Relaxed structures: RuCu8Al3

One point defect at a time was put into RuCu8Al3: Al vacancy (next to 5 Cu and 3 Ru); Al vacancy (next to 13 Cu and 1 Ru). The perfect cell has 48 atoms. Its lattice was held, and the atoms relaxed.

A neutral Al vacancy (next to 5 Cu and 3 Ru) in RuCu8Al3 (P3m1), 48-atom cell, relaxed in r2SCAN:
{"group": "P3m1", "cell": {"a": 8.224, "c": 10.056}, "sites": [["Al", "1a", 0, 0, 0.6572], ["Al", "1c", "2/3", "1/3", 0.3338], ["Al", "3d", 0.0231, 0.5115, 0.6707], ["Al", "3d", 0.1716, 0.3433, 0.3226], ["Al", "3d", 0.332, 0.166, 0.9997], ["Cu", "1a", 0, 0, 0.1609], ["Cu", "1a", 0, 0, 0.4078], ["Cu", "1a", 0, 0, 0.9094], ["Cu", "1b", "1/3", "2/3", 0.2163], ["Cu", "1b", "1/3", "2/3", 0.4977], ["Cu", "1b", "1/3", "2/3", 0.9537], ["Cu", "1c", "2/3", "1/3", 0.5834], ["Cu", "1c", "2/3", "1/3", 0.8246], ["Cu", "3d", 0.1656, 0.3312, 0.5695], ["Cu", "3d", 0.1714, 0.3429, 0.8157], ["Cu", "3d", 0.3288, 0.1644, 0.2472], ["Cu", "3d", 0.3332, 0.1666, 0.4964], ["Cu", "3d", 0.3346, 0.1673, 0.7451], ["Cu", "3d", 0.5004, 0.0009, 0.4231], ["Cu", "3d", 0.5015, 0.0029, 0.1768], ["Cu", "3d", 0.5033, 0.0066, 0.9194], ["Ru", "1c", "2/3", "1/3", 0.0813], ["Ru", "3d", 0.1702, 0.3404, 0.0718]]}

A neutral Al vacancy (next to 5 Cu and 3 Ru) in RuCu8Al3 (P3m1), 48-atom cell, relaxed in PBEsol:
{"group": "P3m1", "cell": {"a": 8.201, "c": 10.031}, "sites": [["Al", "1a", 0, 0, 0.657], ["Al", "1c", "2/3", "1/3", 0.3348], ["Al", "3d", 0.0303, 0.5152, 0.675], ["Al", "3d", 0.174, 0.3481, 0.3222], ["Al", "3d", 0.3312, 0.1656, 0.9986], ["Cu", "1a", 0, 0, 0.1588], ["Cu", "1a", 0, 0, 0.4057], ["Cu", "1a", 0, 0, 0.9088], ["Cu", "1b", "1/3", "2/3", 0.2036], ["Cu", "1b", "1/3", "2/3", 0.4963], ["Cu", "1b", "1/3", "2/3", 0.9425], ["Cu", "1c", "2/3", "1/3", 0.5853], ["Cu", "1c", "2/3", "1/3", 0.8267], ["Cu", "3d", 0.1656, 0.3311, 0.5687], ["Cu", "3d", 0.1703, 0.3405, 0.8158], ["Cu", "3d", 0.3268, 0.1634, 0.2464], ["Cu", "3d", 0.3319, 0.1659, 0.4953], ["Cu", "3d", 0.3368, 0.1684, 0.7429], ["Cu", "3d", 0.5012, 0.0024, 0.4276], ["Cu", "3d", 0.5021, 0.0042, 0.1798], ["Cu", "3d", 0.5034, 0.0069, 0.9228], ["Ru", "1c", "2/3", "1/3", 0.0823], ["Ru", "3d", 0.1708, 0.3415, 0.0711]]}

A neutral Al vacancy (next to 13 Cu and 1 Ru) in RuCu8Al3 (P3m1), 48-atom cell, relaxed in r2SCAN:
{"group": "P3m1", "cell": {"a": 8.224, "c": 10.056}, "sites": [["Al", "1b", "1/3", "2/3", 0.6676], ["Al", "1c", "2/3", "1/3", 0.9894], ["Al", "3d", 0.1668, 0.3336, 0.0104], ["Al", "3d", 0.3221, 0.1611, 0.6631], ["Al", "3d", 0.5015, 0.0031, 0.332], ["Cu", "1a", 0, 0, 0.5513], ["Cu", "1a", 0, 0, 0.819], ["Cu", "1b", "1/3", "2/3", 0.1782], ["Cu", "1b", "1/3", "2/3", 0.4199], ["Cu", "1b", "1/3", "2/3", 0.921], ["Cu", "1c", "2/3", "1/3", 0.2399], ["Cu", "1c", "2/3", "1/3", 0.4863], ["Cu", "1c", "2/3", "1/3", 0.7337], ["Cu", "3d", 0.1603, 0.3206, 0.2606], ["Cu", "3d", 0.1684, 0.3368, 0.76], ["Cu", "3d", 0.1708, 0.3416, 0.5108], ["Cu", "3d", 0.3145, 0.1572, 0.4148], ["Cu", "3d", 0.328, 0.164, 0.917], ["Cu", "3d", 0.331, 0.1655, 0.1737], ["Cu", "3d", 0.5026, 0.0053, 0.8234], ["Cu", "3d", 0.5037, 0.0074, 0.5793], ["Ru", "1a", 0, 0, 0.084], ["Ru", "3d", 0.5019, 0.0037, 0.081]]}

A neutral Al vacancy (next to 13 Cu and 1 Ru) in RuCu8Al3 (P3m1), 48-atom cell, relaxed in PBEsol:
{"group": "P3m1", "cell": {"a": 8.201, "c": 10.031}, "sites": [["Al", "1b", "1/3", "2/3", 0.6666], ["Al", "1c", "2/3", "1/3", 0.9838], ["Al", "3d", 0.1673, 0.3346, 0.0122], ["Al", "3d", 0.319, 0.1595, 0.6641], ["Al", "3d", 0.502, 0.0039, 0.3318], ["Cu", "1a", 0, 0, 0.5462], ["Cu", "1a", 0, 0, 0.8182], ["Cu", "1b", "1/3", "2/3", 0.1772], ["Cu", "1b", "1/3", "2/3", 0.4192], ["Cu", "1b", "1/3", "2/3", 0.9202], ["Cu", "1c", "2/3", "1/3", 0.2353], ["Cu", "1c", "2/3", "1/3", 0.481], ["Cu", "1c", "2/3", "1/3", 0.7274], ["Cu", "3d", 0.1591, 0.3183, 0.2624], ["Cu", "3d", 0.1692, 0.3385, 0.7622], ["Cu", "3d", 0.1715, 0.3429, 0.5126], ["Cu", "3d", 0.3125, 0.1563, 0.4153], ["Cu", "3d", 0.3256, 0.1628, 0.9183], ["Cu", "3d", 0.3306, 0.1653, 0.1742], ["Cu", "3d", 0.504, 0.008, 0.8234], ["Cu", "3d", 0.5051, 0.0103, 0.5792], ["Ru", "1a", 0, 0, 0.0849], ["Ru", "3d", 0.5028, 0.0056, 0.0805]]}
